Orthorhombic Hf3Se from first principles

This crystal was derived from Ti3S (Cmcm) by replacing S by Se, then replacing Ti by Hf.

We optimised the atoms and lattice with plane-wave r2SCAN in our DFT code, keeping the symmetry. For comparison we relaxed it with the hybrid HSE06 (our DFT code) and PBEsol (our DFT code).

Computing times, on virtual CPUs of a shared AMD EPYC server
Method | k-points | One run
r2SCAN (our DFT code) | 11×11×4 | 93 s on 2 CPUs
r2SCAN (VASP) | 11×11×4 | not given
PBEsol (our DFT code) | 11×11×4 | 96 s on 1 CPU
r2SCAN+rVV10 (our DFT code) | 11×11×4 | 55 s on 2 CPUs
HSEsol (our DFT code) | 9×9×3 | 53 s on 8 CPUs
HSE06 (our DFT code) | 9×9×3 | 57 s on 8 CPUs
One run is the wall time to compute the 8-atom cell from scratch, at fixed geometry with those k-points, plus any analysis of its bands, orbitals and charges, which differs between methods.

HSE06 tends to make a metal's bands too wide and its moments too large, so a GGA is often nearer to measurement. The density of states is a broadened average over interpolated bands, and can be 20% or more from the value at the Fermi level itself.

The crystal is orthorhombic (Cmcm). Its primitive cell in JSON:
{"lattice_angstrom": [[1.7837, -5.1141, 0.0], [1.7837, 5.1141, 0.0], [0.0, 0.0, 8.7662]], "species": ["Se", "Se", "Hf", "Hf", "Hf", "Hf", "Hf", "Hf"], "fractional": [[0.2244, 0.7756, 0.25], [0.7756, 0.2244, 0.75], [0.9394, 0.0606, 0.25], [0.0606, 0.9394, 0.75], [0.6343, 0.3657, 0.0397], [0.3657, 0.6343, 0.9603], [0.3657, 0.6343, 0.5397], [0.6343, 0.3657, 0.4603]]}

Property | Method and value
Formation energy (eV/atom) | r2SCAN gives −0.635, HSE06 gives −0.644, PBEsol gives −0.634
Volume per atom (Å³) | r2SCAN gives 19.99, HSE06 gives 20.09, PBEsol gives 19.45
Bulk modulus (GPa) | PBEsol gives 132
Density of states at E_F (states/eV per atom) | r2SCAN gives 0.56, HSE06 gives 0.42, PBEsol gives 0.59
Shear modulus (GPa) | PBEsol gives 53

It has no band gap in r2SCAN, and the states at the Fermi level are mainly Hf d. It has none in HSEsol or HSE06 either. The machine-learned potential SevenNet-0 disagrees on the shear modulus, giving 35 GPa.

At 0 K, r2SCAN finds no imaginary vibration at the zone centre.